Relaxed structures: MgAl2ZrO6

Hydrostatic pressure was applied to MgAl2ZrO6. The atoms and the lattice relaxed at each pressure.

MgAl2ZrO6 (R32), at 1.5 GPa, relaxed in PBE (VASP):
{"group": "R32", "cell": {"a": 5.136, "c": 12.6}, "sites": [["Al", "6c", 0, 0, 0.2474], ["Mg", "3b", 0, 0, 0.5], ["O", "9d", 0, 0.3921, 0], ["O", "9e", 0, 0.6088, 0.5], ["Zr", "3a", 0, 0, 0]]}

MgAl2ZrO6 (R32), at 3 GPa, relaxed in PBE (VASP):
{"group": "R32", "cell": {"a": 5.126, "c": 12.555}, "sites": [["Al", "6c", 0, 0, 0.2475], ["Mg", "3b", 0, 0, 0.5], ["O", "9d", 0, 0.3926, 0], ["O", "9e", 0, 0.6087, 0.5], ["Zr", "3a", 0, 0, 0]]}

MgAl2ZrO6 (R32), at 4.5 GPa, relaxed in PBE (VASP):
{"group": "R32", "cell": {"a": 5.116, "c": 12.512}, "sites": [["Al", "6c", 0, 0, 0.2476], ["Mg", "3b", 0, 0, 0.5], ["O", "9d", 0, 0.3931, 0], ["O", "9e", 0, 0.6087, 0.5], ["Zr", "3a", 0, 0, 0]]}

MgAl2ZrO6 (R32), at 6 GPa, relaxed in PBE (VASP):
{"group": "R32", "cell": {"a": 5.106, "c": 12.471}, "sites": [["Al", "6c", 0, 0, 0.2477], ["Mg", "3b", 0, 0, 0.5], ["O", "9d", 0, 0.3936, 0], ["O", "9e", 0, 0.6086, 0.5], ["Zr", "3a", 0, 0, 0]]}
